Crystal record: IrPdCuAl (F-43m)

IrPdCuAl was derived from IrPtCuAl (F-43m) by replacing Pt by Pd.

Our DFT code relaxed the cell in r2SCAN, with our DFT code's soft PAW datasets, plane waves to 500 eV, Gaussian smearing of 0.1 eV. A copy was also relaxed with PBEsol (our DFT code).

Computing times, on virtual CPUs of a shared AMD EPYC server
Method | k-points | One run
r2SCAN (our DFT code) | 11×11×11 | 21 s on 1 CPU
PBEsol (our DFT code) | 11×11×11 | 19 s on 1 CPU
SCAN (VASP) | 11×11×11 | not given
HSE06 (our DFT code) | 9×9×9 | 24 s on 4 CPUs
HSEsol (our DFT code) | 9×9×9 | 26 s on 4 CPUs
One run is the wall time to compute the 4-atom cell from scratch, at fixed geometry with those k-points, plus any analysis of its bands, orbitals and charges, which differs between methods.

The plasma energy is the unscreened one, from the bands' slopes on the Fermi surface, which was sampled on a fine grid of its own, and not on the k-mesh. It is not the plasmon's energy, which is shifted by transitions between bands. Among metals that have been measured, Drude fits to optical data mostly come within 10% of such values for simple and noble metals. They are up to about 40% lower for transition metals and their compounds, and lower still for strongly correlated ones. Spin-orbit coupling can matter with Ir: in tests on metals with 5d elements, it lowered the plasma energy by 5% typically and 17% at most. The resistivity is only the part that phonons cause in a perfect, ordered crystal, by the Boltzmann equation with harmonic phonons and no thermal expansion. In tests, half of 74 compounds measured 1.1 to 2 times r2SCAN's value, or 1.2 to 2.1 times PBEsol's, in part from their defects. A quarter measured more, carbides often several times as much, and a few about a third less than was computed. Spin-orbit coupling is left out, and can matter with Ir: in tests with Ta, W, Re, Ir and Pt, leaving it out put the resistivity 4 to 36% low.

The crystal is cubic (F-43m). Its primitive cell in POSCAR format:
IrPdCuAl
1.0
0 2.9869 2.9869
2.9869 0 2.9869
2.9869 2.9869 0
Al Cu Ir Pd
1 1 1 1
Direct
0.25 0.25 0.25
0.75 0.75 0.75
0 0 0
0.5 0.5 0.5

At 0 K, r2SCAN finds no imaginary vibration in a supercell of 256 atoms.

Method | Formation energy (eV/atom) | Volume per atom (Å³) | Resistivity from phonons at 300 K (mean over directions), in μΩ cm | Drude plasma energy (mean over directions), in eV
r2SCAN | −0.532 | 13.32 | 5.74 | 5.40
PBEsol | −0.493 | 13.20 | 5.98 | 5.26

It has no band gap in r2SCAN. It has none in HSE06 or HSEsol either.